Relaxed structures: PbTiO3

In PbTiO3, every Pb atom was replaced by Ca, Ge, Sr or Ba. Each began in the structure of PbTiO3, and the atoms and the lattice relaxed within its symmetry.

CaTiO3 (Pm-3m), held on the lattice of PbTiO3, relaxed in PBE (VASP):
{"group": "Pm-3m", "cell": {"a": 3.969}, "sites": [["Ca", "1a", 0, 0, 0], ["O", "3c", 0, 0.5, 0.5], ["Ti", "1b", 0.5, 0.5, 0.5]]}
